Relaxed structures: Al3BP3As

Biaxial strain was applied to Al3BP3As in the (001) plane. Positive strain is tensile. Indices refer to the conventional cell of the ordered crystal (Pmm2). The atoms and the rest of the lattice relaxed, so that the only stress is the imposed one.

Al3BP3As (Pmm2), relaxed in r2SCAN (VASP):
{"group": "Pmm2", "cell": {"a": 3.708, "b": 7.514, "c": 5.337}, "sites": [["Al", "1a", 0, 0, 0.9898], ["Al", "2h", 0.5, 0.2753, 0.5022], ["As", "1c", 0.5, 0, 0.2737], ["B", "1b", 0, 0.5, 0.9921], ["P", "1d", 0.5, 0.5, 0.1963], ["P", "2g", 0, 0.2823, 0.7719]]}

Al3BP3As (Pmm2), relaxed in PBEsol (VASP):
{"group": "Pmm2", "cell": {"a": 3.69, "b": 7.505, "c": 5.339}, "sites": [["Al", "1a", 0, 0, 0.9877], ["Al", "2h", 0.5, 0.2772, 0.5019], ["As", "1c", 0.5, 0, 0.2756], ["B", "1b", 0, 0.5, 0.9935], ["P", "1d", 0.5, 0.5, 0.1924], ["P", "2g", 0, 0.284, 0.7734]]}

Al3BP3As (Pmm2), -1% biaxial strain in the (001) plane, relaxed in r2SCAN (VASP):
{"group": "Pmm2", "cell": {"a": 3.671, "b": 7.439, "c": 5.379}, "sites": [["Al", "1a", 0, 0, 0.9895], ["Al", "2h", 0.5, 0.2756, 0.5021], ["As", "1c", 0.5, 0, 0.2736], ["B", "1b", 0, 0.5, 0.9929], ["P", "1d", 0.5, 0.5, 0.1956], ["P", "2g", 0, 0.2822, 0.7721]]}

Al3BP3As (Pmm2), -1% biaxial strain in the (001) plane, relaxed in PBEsol (VASP):
{"group": "Pmm2", "cell": {"a": 3.653, "b": 7.43, "c": 5.383}, "sites": [["Al", "1a", 0, 0, 0.9876], ["Al", "2h", 0.5, 0.2776, 0.5018], ["As", "1c", 0.5, 0, 0.2755], ["B", "1b", 0, 0.5, 0.9942], ["P", "1d", 0.5, 0.5, 0.1918], ["P", "2g", 0, 0.284, 0.7736]]}

Al3BP3As (Pmm2), -0.5% biaxial strain in the (001) plane, relaxed in r2SCAN (VASP):
{"group": "Pmm2", "cell": {"a": 3.689, "b": 7.477, "c": 5.358}, "sites": [["Al", "1a", 0, 0, 0.9896], ["Al", "2h", 0.5, 0.2754, 0.5021], ["As", "1c", 0.5, 0, 0.2736], ["B", "1b", 0, 0.5, 0.9925], ["P", "1d", 0.5, 0.5, 0.196], ["P", "2g", 0, 0.2822, 0.772]]}

Al3BP3As (Pmm2), -0.5% biaxial strain in the (001) plane, relaxed in PBEsol (VASP):
{"group": "Pmm2", "cell": {"a": 3.672, "b": 7.468, "c": 5.361}, "sites": [["Al", "1a", 0, 0, 0.9876], ["Al", "2h", 0.5, 0.2774, 0.5019], ["As", "1c", 0.5, 0, 0.2756], ["B", "1b", 0, 0.5, 0.9939], ["P", "1d", 0.5, 0.5, 0.1921], ["P", "2g", 0, 0.284, 0.7735]]}

Al3BP3As (Pmm2), +0.5% biaxial strain in the (001) plane, relaxed in r2SCAN (VASP):
{"group": "Pmm2", "cell": {"a": 3.726, "b": 7.552, "c": 5.316}, "sites": [["Al", "1a", 0, 0, 0.9899], ["Al", "2h", 0.5, 0.2751, 0.5023], ["As", "1c", 0.5, 0, 0.2738], ["B", "1b", 0, 0.5, 0.9917], ["P", "1d", 0.5, 0.5, 0.1966], ["P", "2g", 0, 0.2823, 0.7717]]}

Al3BP3As (Pmm2), +0.5% biaxial strain in the (001) plane, relaxed in PBEsol (VASP):
{"group": "Pmm2", "cell": {"a": 3.709, "b": 7.543, "c": 5.316}, "sites": [["Al", "1a", 0, 0, 0.9878], ["Al", "2h", 0.5, 0.2769, 0.502], ["As", "1c", 0.5, 0, 0.2757], ["B", "1b", 0, 0.5, 0.9931], ["P", "1d", 0.5, 0.5, 0.1927], ["P", "2g", 0, 0.2841, 0.7733]]}

Al3BP3As (Pmm2), +1% biaxial strain in the (001) plane, relaxed in r2SCAN (VASP):
{"group": "Pmm2", "cell": {"a": 3.745, "b": 7.589, "c": 5.295}, "sites": [["Al", "1a", 0, 0, 0.9901], ["Al", "2h", 0.5, 0.2749, 0.5023], ["As", "1c", 0.5, 0, 0.2739], ["B", "1b", 0, 0.5, 0.9912], ["P", "1d", 0.5, 0.5, 0.1969], ["P", "2g", 0, 0.2824, 0.7716]]}

Al3BP3As (Pmm2), +1% biaxial strain in the (001) plane, relaxed in PBEsol (VASP):
{"group": "Pmm2", "cell": {"a": 3.727, "b": 7.58, "c": 5.293}, "sites": [["Al", "1a", 0, 0, 0.9879], ["Al", "2h", 0.5, 0.2767, 0.5021], ["As", "1c", 0.5, 0, 0.2758], ["B", "1b", 0, 0.5, 0.9927], ["P", "1d", 0.5, 0.5, 0.1929], ["P", "2g", 0, 0.2841, 0.7732]]}

Al3BP3As (Pmm2), +1% biaxial strain in the (001) plane, other dimensions held, relaxed in r2SCAN (VASP):
{"group": "Pmm2", "cell": {"a": 3.745, "b": 7.589, "c": 5.337}, "sites": [["Al", "1a", 0, 0, 0.9907], ["Al", "2h", 0.5, 0.275, 0.5023], ["As", "1c", 0.5, 0, 0.2737], ["B", "1b", 0, 0.5, 0.9909], ["P", "1d", 0.5, 0.5, 0.1969], ["P", "2g", 0, 0.2823, 0.7715]]}

Al3BP3As (Pmm2), +1% biaxial strain in the (001) plane, other dimensions held, relaxed in PBEsol (VASP):
{"group": "Pmm2", "cell": {"a": 3.727, "b": 7.58, "c": 5.339}, "sites": [["Al", "1a", 0, 0, 0.9887], ["Al", "2h", 0.5, 0.2769, 0.5021], ["As", "1c", 0.5, 0, 0.2756], ["B", "1b", 0, 0.5, 0.9923], ["P", "1d", 0.5, 0.5, 0.193], ["P", "2g", 0, 0.2841, 0.7731]]}
